Relaxed structures: AgCuIn2Se2Te2

In AgCuIn2Se2Te2, a fraction x of the Se atoms was replaced by S. Every composition used one cell of 8 atoms with 2 of these sites, and the atoms and the lattice relaxed.

AgCuIn2Se2Te2 (C2), relaxed in optPBE-vdW (VASP):
{"group": "C2", "cell": {"a": 8.78, "b": 12.504, "c": 6.242, "beta": 134.58}, "sites": [["Ag", "2a", 0, 0.0019, 0], ["Cu", "2b", 0, 0.2265, 0.5], ["In", "2a", 0, 0.4955, 0], ["In", "2b", 0, 0.7347, 0.5], ["Se", "4c", 0.2415, 0.1195, 0.5068], ["Te", "4c", 0.2363, 0.3572, 0.9605]]}

AgCuIn2Se2Te2 (C2), relaxed in r2SCAN+D4+SOC (our DFT code):
{"group": "C2", "cell": {"a": 8.612, "b": 12.23, "c": 6.13, "beta": 134.56}, "sites": [["Ag", "2a", 0, 0.0033, 0], ["Cu", "2b", 0, 0.2262, 0.5], ["In", "2a", 0, 0.4954, 0], ["In", "2b", 0, 0.7343, 0.5], ["Se", "4c", 0.2431, 0.1197, 0.5092], ["Te", "4c", 0.2363, 0.3567, 0.9614]]}

AgCuIn2Se2Te2 (C2), relaxed in r2SCAN0 (our DFT code):
{"group": "C2", "cell": {"a": 8.656, "b": 12.186, "c": 6.139, "beta": 134.47}, "sites": [["Ag", "2a", 0, 0.0025, 0], ["Cu", "2b", 0, 0.2263, 0.5], ["In", "2a", 0, 0.4955, 0], ["In", "2b", 0, 0.7343, 0.5], ["Se", "4c", 0.2498, 0.6194, 0.4854], ["Te", "4c", 0.2372, 0.3573, 0.9682]]}

AgCuIn2SeSTe2 (P1), relaxed in PBEsol (our DFT code):
8
Lattice="4.2132 -6.0342 -0.0356 4.2277 6.0442 0.0094 -4.2078 0.0109 4.3082" pbc="T T T"
In 4.198 0.036 0.032
Te 6.39 1.739 0.208
S 4.137 -1.435 2.086
Cu 2.237 -2.645 2.158
Se 0.126 -1.428 2.159
In 2.079 3.23 2.168
Te -2.2 1.74 4.134
Ag 4.188 -0.085 4.173

AgCuIn2SeSTe2 (P1), relaxed in optPBE-vdW (VASP):
8
Lattice="4.3181 -6.17 -0.052 4.3343 6.1812 0.0062 -4.3228 0.015 4.4276" pbc="T T T"
In 4.301 0.042 0.017
Te 6.53 1.783 0.196
S 4.261 -1.467 2.103
Cu 2.302 -2.698 2.217
Se 0.108 -1.457 2.231
In 2.134 3.296 2.223
Ag 4.267 -0.081 4.261
Te -2.257 1.781 4.262

AgCuIn2SeSTe2 (P1), relaxed in r2SCAN+D4+SOC (our DFT code):
8
Lattice="4.2421 -6.0396 -0.0448 4.248 6.0436 0.0068 -4.2381 0.0162 4.3498" pbc="T T T"
In 4.223 0.038 0.024
Te 6.409 1.745 0.189
S 4.183 -1.444 2.064
Cu 2.25 -2.643 2.178
Se 0.106 -1.425 2.205
In 2.091 3.231 2.185
Ag 4.196 -0.103 4.196
Te -2.204 1.747 4.192

AgCuIn2SeSTe2 (P1), relaxed in r2SCAN0 (our DFT code):
8
Lattice="4.2693 -6.0191 -0.0557 4.2773 6.0247 -0.0113 -4.2811 0.0127 4.3765" pbc="T T T"
In 4.251 0.038 0.012
Te 6.43 1.731 0.13
S 4.24 -1.432 2.037
Cu 2.257 -2.642 2.168
Se 0.053 -1.425 2.241
In 2.091 3.22 2.178
Ag 4.221 -0.088 4.21
Te -2.207 1.734 4.233

AgCuIn2SeSTe2 (P1), relaxed in HSE06 (our DFT code):
8
Lattice="4.2884 -6.0602 -0.0528 4.3015 6.0694 -0.0106 -4.3008 0.0102 4.3896" pbc="T T T"
In 4.273 0.037 0.014
Te 6.465 1.742 0.136
S 4.256 -1.438 2.057
Cu 2.272 -2.663 2.175
Se 0.058 -1.439 2.241
In 2.102 3.243 2.184
Ag 4.246 -0.074 4.231
Te -2.22 1.742 4.239

AgCuIn2S2Te2 (C2), relaxed in PBEsol (our DFT code):
{"group": "C2", "cell": {"a": 8.307, "b": 11.969, "c": 5.937, "beta": 134.24}, "sites": [["Ag", "2a", 0, 0.0162, 0], ["Cu", "2b", 0, 0.2125, 0.5], ["In", "2a", 0, 0.499, 0], ["In", "2b", 0, 0.7328, 0.5], ["S", "4c", 0.245, 0.1193, 0.5119], ["Te", "4c", 0.2364, 0.3565, 0.9499]]}

AgCuIn2S2Te2 (C2), relaxed in optPBE-vdW (VASP):
{"group": "C2", "cell": {"a": 8.507, "b": 12.239, "c": 6.066, "beta": 134.04}, "sites": [["Ag", "2a", 0, 0.0162, 0], ["Cu", "2b", 0, 0.2114, 0.5], ["In", "2a", 0, 0.4986, 0], ["In", "2b", 0, 0.7341, 0.5], ["S", "4c", 0.2494, 0.6194, 0.4823], ["Te", "4c", 0.2359, 0.3564, 0.9518]]}

AgCuIn2S2Te2 (C2), relaxed in r2SCAN0 (our DFT code):
{"group": "C2", "cell": {"a": 8.423, "b": 11.92, "c": 5.981, "beta": 133.94}, "sites": [["Ag", "2a", 0, 0.0158, 0], ["Cu", "2b", 0, 0.2128, 0.5], ["In", "2a", 0, 0.4988, 0], ["In", "2b", 0, 0.7328, 0.5], ["S", "4c", 0.2408, 0.6193, 0.4749], ["Te", "4c", 0.2371, 0.3566, 0.9609]]}

AgCuIn2S2Te2 (C2), relaxed in HSE06 (our DFT code):
{"group": "C2", "cell": {"a": 8.461, "b": 12.012, "c": 6.006, "beta": 134.04}, "sites": [["Ag", "2a", 0, 0.0145, 0], ["Cu", "2b", 0, 0.2132, 0.5], ["In", "2a", 0, 0.499, 0], ["In", "2b", 0, 0.7328, 0.5], ["S", "4c", 0.2425, 0.6194, 0.4771], ["Te", "4c", 0.2369, 0.3568, 0.9597]]}
